Relaxed structures: InI

In InI, every I atom was replaced by Cl or Br. Each began in the structure of InI, and the atoms and the lattice relaxed within its symmetry.

InI (Cmcm), relaxed in PBE (Quantum ESPRESSO):
{"group": "Cmcm", "cell": {"a": 4.845, "b": 12.918, "c": 4.889}, "sites": [["I", "4c", 0, 0.1438, 0.25], ["In", "4c", 0, 0.3962, 0.25]]}

InCl (Cmcm), relaxed in PBEsol (VASP):
{"group": "Cmcm", "cell": {"a": 4.247, "b": 11.892, "c": 4.365}, "sites": [["Cl", "4c", 0, 0.1547, 0.25], ["In", "4c", 0, 0.3925, 0.25]]}

InCl (Cmcm), relaxed in PBE (Quantum ESPRESSO):
{"group": "Cmcm", "cell": {"a": 4.401, "b": 12.382, "c": 4.466}, "sites": [["Cl", "4c", 0, 0.1552, 0.25], ["In", "4c", 0, 0.3868, 0.25]]}

InBr (Cmcm), relaxed in PBE (Quantum ESPRESSO):
{"group": "Cmcm", "cell": {"a": 4.591, "b": 12.493, "c": 4.647}, "sites": [["Br", "4c", 0, 0.1479, 0.25], ["In", "4c", 0, 0.3909, 0.25]]}

InBr (Cmcm), held on the lattice of InI, relaxed in PBEsol (VASP):
{"group": "Cmcm", "cell": {"a": 4.745, "b": 12.462, "c": 4.689}, "sites": [["Br", "4c", 0, 0.1483, 0.75], ["In", "4c", 0, 0.3867, 0.75]]}

InBr (Cmcm), held on the lattice of InI, relaxed in PBE (Quantum ESPRESSO):
{"group": "Cmcm", "cell": {"a": 4.845, "b": 12.919, "c": 4.888}, "sites": [["Br", "4c", 0, 0.1482, 0.25], ["In", "4c", 0, 0.3792, 0.25]]}
